Relaxed structures: Sn2PtS4Se2

One point defect at a time was put into a sheet of Sn2PtS4Se2: S vacancy (site 2 of 4); Sn vacancy (next to 3 S and 3 Se); Se vacancy (next to 1 Pt and 2 Sn). The perfect cell has 27 atoms. Its lattice was held, and the atoms relaxed.

A sheet of Sn2PtS4Se2, relaxed in HSE06:
27
Lattice="8.2576 7.1968 0 -10.3436 3.6045 0 0 0 16.0947" pbc="T T F"
Se -4.789 2.81 6.505
Se -5.485 6.41 6.505
Se 4.163 6.406 6.505
Se -8.441 3.972 6.583
Se 1.207 3.968 6.583
Se 0.512 7.568 6.583
S -1.261 1.624 6.87
S -1.956 5.224 6.87
S -2.651 8.825 6.87
Sn 2.747 2.398 8.084
Pt -0.716 3.596 8.111
Sn 2.052 5.998 8.084
Pt -1.411 7.197 8.111
Pt 8.237 7.193 8.111
Sn 1.357 9.599 8.084
Sn -3.417 1.207 8.164
Sn -4.112 4.808 8.164
Sn -4.808 8.408 8.164
S 0.556 1.975 9.35
S -0.139 5.575 9.35
S -0.834 9.176 9.35
S -2.629 3.227 9.515
S -3.324 6.827 9.515
S 6.324 6.823 9.515
S -6.214 4.402 9.566
S 3.434 4.398 9.566
S 2.739 7.998 9.566

A sheet of Sn2PtS4Se2, relaxed in PBEsol:
27
Lattice="8.2394 7.1843 0 -10.322 3.5996 0 0 0 16.0947" pbc="T T F"
Se -4.78 2.805 6.483
Se -5.475 6.4 6.483
Se 4.153 6.395 6.483
Se -8.426 3.966 6.571
Se 1.202 3.961 6.571
Se 0.508 7.556 6.571
S -1.254 1.622 6.865
S -1.948 5.217 6.865
S -2.642 8.811 6.865
Sn -6.88 2.4 8.084
Sn 2.747 2.395 8.084
Pt -0.717 3.59 8.109
Sn 2.053 5.99 8.084
Pt -1.411 7.185 8.109
Pt 8.217 7.18 8.109
Sn -3.418 1.204 8.165
Sn -4.112 4.799 8.165
Sn -4.806 8.394 8.165
S 0.545 1.97 9.352
S -0.15 5.564 9.352
S -0.844 9.159 9.352
S -2.613 3.224 9.527
S -3.307 6.819 9.527
S 6.321 6.814 9.527
S -6.2 4.396 9.592
S 3.428 4.391 9.592
S 2.734 7.985 9.592

A sheet of Sn2PtS4Se2, relaxed in r2SCAN:
27
Lattice="8.2877 7.2244 0 -10.3818 3.6189 0 0 0 16.0947" pbc="T T F"
Se -4.807 2.821 6.494
Se -5.505 6.435 6.494
Se 4.179 6.431 6.494
Se -8.468 3.988 6.574
Se 1.216 3.984 6.574
Se 0.517 7.598 6.574
S -1.268 1.63 6.857
S -1.966 5.244 6.857
S -2.665 8.858 6.857
Sn 2.759 2.407 8.085
Pt -0.719 3.61 8.109
Sn 2.061 6.022 8.085
Pt -1.417 7.225 8.109
Pt 8.267 7.22 8.109
Sn 1.363 9.636 8.085
Sn -3.432 1.212 8.162
Sn -4.13 4.826 8.162
Sn -4.828 8.441 8.162
S 0.558 1.982 9.363
S -0.14 5.597 9.363
S -0.838 9.211 9.363
S -2.64 3.239 9.526
S 6.346 6.849 9.526
S -3.338 6.854 9.526
S -6.237 4.419 9.577
S 3.447 4.415 9.577
S 2.749 8.029 9.577

A neutral S vacancy (site 2 of 4) in a sheet of Sn2PtS4Se2, 27-atom cell, relaxed in HSE06:
26
Lattice="8.2576 7.1968 0 -10.3436 3.6045 0 0 0 16.0947" pbc="T T F"
Se 0.874 7.638 6.183
Se -4.761 2.77 6.405
Se 4.175 6.454 6.405
Se 1.162 3.928 6.613
Se -8.497 3.992 6.613
Se -5.431 6.42 6.557
S -1.283 1.62 6.951
S -1.974 5.308 7.069
S -2.637 8.741 7.069
Sn 1.928 6.074 7.932
Sn 1.27 9.483 7.932
Sn -4.155 4.621 8.015
Sn 5.427 4.961 8.015
Sn 2.745 2.397 8.144
Sn -3.439 1.203 8.185
Pt -0.732 3.606 8.197
Pt 8.225 7.178 8.197
Pt -1.437 7.192 8.314
S 0.561 1.976 9.415
S -0.095 5.586 9.418
S -0.79 9.182 9.418
S -6.155 4.387 9.505
S 3.484 4.434 9.505
S 2.701 7.991 9.495
S -2.661 3.248 9.567
S 6.302 6.792 9.567

A neutral S vacancy (site 2 of 4) in a sheet of Sn2PtS4Se2, 27-atom cell, relaxed in PBEsol:
26
Lattice="8.2394 7.1843 0 -10.322 3.5996 0 0 0 16.0947" pbc="T T F"
Se 0.88 7.627 6.211
Se -4.765 2.765 6.399
Se 4.152 6.439 6.399
Se -5.422 6.41 6.534
Se 1.157 3.929 6.597
Se -8.479 3.979 6.597
S -1.278 1.617 6.939
S -1.953 5.303 7.038
S -2.615 8.729 7.038
Sn -4.144 4.627 8.022
Sn 5.422 4.942 8.022
Sn 1.945 6.053 7.968
Sn 1.282 9.485 7.968
Sn 2.739 2.393 8.131
Pt -0.735 3.599 8.184
Pt 8.203 7.165 8.184
Sn 4.793 8.383 8.187
Pt -1.42 7.183 8.27
S 0.543 1.969 9.408
S -0.127 5.583 9.413
S -0.816 9.15 9.413
S -6.15 4.379 9.534
S 3.468 4.424 9.534
S 2.697 7.978 9.547
S -2.64 3.249 9.573
S 6.304 6.781 9.573

A neutral S vacancy (site 2 of 4) in a sheet of Sn2PtS4Se2, 27-atom cell, relaxed in r2SCAN:
26
Lattice="8.2877 7.2244 0 -10.3818 3.6189 0 0 0 16.0947" pbc="T T F"
Se 0.876 7.668 6.19
Se -4.775 2.79 6.403
Se 4.197 6.471 6.403
Se -5.45 6.446 6.55
Se 1.169 3.95 6.598
Se -8.524 4.003 6.598
S -1.291 1.625 6.935
S -1.983 5.333 7.05
S -2.647 8.769 7.05
Sn 1.944 6.095 7.939
Sn 1.282 9.525 7.939
Sn -4.171 4.648 8.026
Sn 5.45 4.972 8.026
Sn 2.751 2.406 8.136
Sn -3.454 1.208 8.182
Pt -0.737 3.622 8.191
Pt 8.254 7.203 8.191
Pt -1.446 7.219 8.301
S 0.56 1.983 9.423
S -0.106 5.616 9.424
S -0.799 9.206 9.424
S -6.187 4.404 9.52
S 3.487 4.448 9.52
S 2.714 8.023 9.512
S -2.667 3.263 9.577
S 6.329 6.818 9.577

A neutral Sn vacancy (next to 3 S and 3 Se) in a sheet of Sn2PtS4Se2, 27-atom cell, relaxed in HSE06:
26
Lattice="8.2576 7.1968 0 -10.3436 3.6045 0 0 0 16.0947" pbc="T T F"
Se -5.564 6.343 6.378
Se 4.087 6.373 6.438
Se -4.932 2.732 6.48
Se 1.182 3.796 6.541
Se 0.514 7.559 6.65
S -1.279 1.538 6.825
S -2.002 5.175 6.825
S -2.651 8.824 6.845
Se -7.955 5.672 7.768
Pt -0.783 3.539 8.048
Sn -4.917 8.277 8.039
Sn -4.264 4.789 8.068
Pt -1.449 7.151 8.076
Pt 8.177 7.175 8.118
Sn 4.782 8.341 8.09
Sn 2.099 5.837 8.157
Sn 1.44 9.421 8.313
S 0.565 1.93 9.249
S -0.195 5.498 9.294
S -0.885 9.135 9.318
S -2.699 3.178 9.413
S -3.393 6.766 9.43
S 6.314 6.758 9.416
S -6.306 4.282 9.513
S 3.566 4.554 9.642
S 2.782 7.867 9.649

A neutral Sn vacancy (next to 3 S and 3 Se) in a sheet of Sn2PtS4Se2, 27-atom cell, relaxed in PBEsol:
26
Lattice="8.2394 7.1843 0 -10.322 3.5996 0 0 0 16.0947" pbc="T T F"
Se -5.612 6.323 6.388
Se 4.076 6.358 6.405
Se -4.921 2.735 6.459
Se 1.182 3.795 6.529
Se 0.495 7.545 6.62
S -1.248 1.532 6.835
S -1.99 5.17 6.817
S -2.633 8.819 6.846
Se -7.85 5.659 7.781
Pt -0.772 3.53 8.053
Sn -4.235 4.772 8.073
Sn 2.086 5.827 8.128
Pt -1.446 7.14 8.078
Pt 8.166 7.16 8.14
Sn -4.905 8.287 8.052
Sn 4.771 8.319 8.089
Sn 1.421 9.412 8.283
S 0.557 1.928 9.27
S -0.199 5.491 9.297
S -0.886 9.114 9.329
S -2.682 3.171 9.433
S 6.282 6.733 9.438
S -3.377 6.758 9.442
S -6.332 4.317 9.504
S 3.532 4.512 9.641
S 2.767 7.856 9.649

A neutral Sn vacancy (next to 3 S and 3 Se) in a sheet of Sn2PtS4Se2, 27-atom cell, relaxed in r2SCAN:
26
Lattice="8.2877 7.2244 0 -10.3818 3.6189 0 0 0 16.0947" pbc="T T F"
Se -5.596 6.37 6.382
Se 4.103 6.391 6.428
Se -4.945 2.749 6.467
Se 1.19 3.823 6.525
Se 0.508 7.59 6.629
S -1.278 1.538 6.816
S -2.011 5.196 6.808
S -2.668 8.856 6.837
Se -7.935 5.691 7.749
Pt -0.78 3.549 8.045
Sn -4.263 4.801 8.071
Pt -1.454 7.178 8.077
Pt 8.2 7.198 8.13
Sn -4.934 8.322 8.062
Sn 4.801 8.37 8.089
Sn 2.102 5.861 8.151
Sn 1.434 9.464 8.294
S 0.571 1.933 9.256
S -0.192 5.518 9.307
S -0.884 9.17 9.334
S -2.703 3.186 9.428
S -3.405 6.788 9.447
S 6.318 6.778 9.439
S -6.342 4.315 9.507
S 2.779 7.908 9.648
S 3.562 4.559 9.653

A neutral Se vacancy (next to 1 Pt and 2 Sn) in a sheet of Sn2PtS4Se2, 27-atom cell, relaxed in HSE06:
26
Lattice="8.2576 7.1968 0 -10.3436 3.6045 0 0 0 16.0947" pbc="T T F"
Se 1.226 3.903 6.524
Se 4.19 6.411 6.53
Se 0.505 7.636 6.524
Se -4.843 2.786 6.559
Se -5.544 6.412 6.559
S -1.257 1.591 6.839
S -1.947 5.226 6.817
S -2.66 8.857 6.839
Pt -10.264 3.62 7.976
Pt -0.693 3.583 8.046
Sn 2.067 6.001 8.032
Pt -1.395 7.218 8.046
Sn -4.092 4.812 8.116
Sn 2.779 2.55 8.217
Sn 1.443 9.47 8.217
Sn 5.603 4.908 8.275
Sn 4.942 8.332 8.275
S 0.594 1.92 9.217
S -0.819 9.241 9.217
S -0.105 5.582 9.269
S -2.592 3.249 9.489
S -6.272 4.391 9.513
S -3.282 6.821 9.489
S 3.394 4.431 9.625
S 2.714 7.953 9.625
S 5.889 6.739 9.869

A neutral Se vacancy (next to 1 Pt and 2 Sn) in a sheet of Sn2PtS4Se2, 27-atom cell, relaxed in PBEsol:
26
Lattice="8.2394 7.1843 0 -10.322 3.5996 0 0 0 16.0947" pbc="T T F"
Se -4.827 2.787 6.533
Se 1.214 3.897 6.514
Se -5.525 6.4 6.533
Se 4.182 6.401 6.489
Se 0.495 7.619 6.514
S -1.232 1.581 6.843
S -1.936 5.219 6.823
S -2.637 8.858 6.843
Pt -10.257 3.612 8.012
Sn 2.073 5.994 8.027
Pt -0.692 3.577 8.055
Sn -4.09 4.803 8.129
Pt -1.393 7.206 8.055
Sn 2.77 2.53 8.203
Sn 1.431 9.468 8.203
Sn 5.575 4.888 8.253
Sn 4.912 8.323 8.253
S 0.575 1.912 9.239
S -0.837 9.223 9.239
S -0.113 5.571 9.277
S -2.575 3.241 9.504
S -6.255 4.385 9.54
S -3.266 6.817 9.504
S 3.395 4.421 9.633
S 2.715 7.945 9.633
S 5.889 6.73 9.852

A neutral Se vacancy (next to 1 Pt and 2 Sn) in a sheet of Sn2PtS4Se2, 27-atom cell, relaxed in r2SCAN:
26
Lattice="8.2877 7.2244 0 -10.3818 3.6189 0 0 0 16.0947" pbc="T T F"
Se -4.854 2.802 6.545
Se 1.23 3.916 6.513
Se -5.556 6.435 6.545
Se 4.203 6.435 6.515
Se 0.506 7.667 6.513
S -1.255 1.588 6.833
S -1.957 5.246 6.808
S -2.668 8.902 6.833
Pt -10.3 3.635 7.988
Pt -0.695 3.594 8.049
Sn 2.075 6.025 8.032
Pt -1.401 7.249 8.049
Sn -4.106 4.831 8.121
Sn 2.789 2.549 8.207
Sn 1.444 9.516 8.207
Sn 5.616 4.923 8.27
Sn 4.951 8.365 8.27
S 0.596 1.922 9.235
S -0.826 9.281 9.235
S -0.106 5.603 9.283
S -2.602 3.258 9.503
S -6.295 4.408 9.526
S -3.296 6.851 9.503
S 3.405 4.44 9.628
S 2.719 7.99 9.628
S 5.92 6.767 9.865
